Cr3MoFe16Rh4 (P-43m)

This crystal was derived from CrFe4Rh (F-43m) by replacing 25% of the Cr by Mo in an ordered pattern.

How was it computed?
We optimised the atoms and lattice with plane-wave r2SCAN in our DFT code, keeping the symmetry. For comparison we relaxed it with the machine-learned potential MACE-MPA-0.

Computing times, on virtual CPUs of a shared AMD EPYC server
Method | k-points | One run
r2SCAN (our DFT code) | 5×5×5 | 3.3 min on 2 CPUs
r2SCAN (VASP) | 5×5×5 | not given
r2SCAN (our DFT code, second run) | 5×5×5 | 2.2 min on 2 CPUs
MACE-MPA-0 | n/a | under 1 s on 1 CPU
PBEsol+DMFT (w2dynamics) | 6×6×6 | not given
One run is the wall time to compute the 24-atom cell from scratch, at fixed geometry with those k-points, plus any analysis of its bands, orbitals and charges, which differs between methods. DMFT's k-points and times are for primitive cells, which can have fewer atoms, and one run covers its bands and all the iterations of its loop.

r2SCAN tends to overstate a metal's moments. The spins were started parallel, and another order may lie lower.

What does the calculation predict?
Property | Method and value
Formation energy (eV/atom) | MACE-MPA-0 gives 0.030
Volume per atom (Å³) | MACE-MPA-0 gives 12.15
Bulk modulus (GPa) | MACE-MPA-0 gives 185

The hybrid HSE06 in our DFT code has no result, as its electronic state failed the program's own checks. Dynamical mean-field theory (PBEsol+DMFT in w2dynamics; U = 4.5 eV and J = 0.7 eV on Cr d; U = 6.6 eV and J = 0.82 eV on Fe d; U = 3.2 eV and J = 0.53 eV on Mo d; U = 4.5 eV and J = 0.67 eV on Rh d) describes the paramagnet at 600 K. Such results depend on U and J. The paramagnet is a bad metal, in which d electrons of Cr and Fe scatter too strongly to form quasiparticles, so it has no mass enhancement. It has unscreened d moments of up to 3.7 μB.

What is known of its stability?
At 0 K, MACE-MPA-0 finds no imaginary vibration at the zone centre. In r2SCAN it is unstable against its elements.

Where are the atoms?
Cubic, P-43m (No. 215), with a = 6.784 Å
Mo 1a (0, 0, 0)
Cr 3c (0, 1/2, 1/2)
Fe 4e (0.374, 0.374, 0.374), 12i (0.124, 0.124, 0.373)
Rh 4e (0.255, 0.255, 0.745)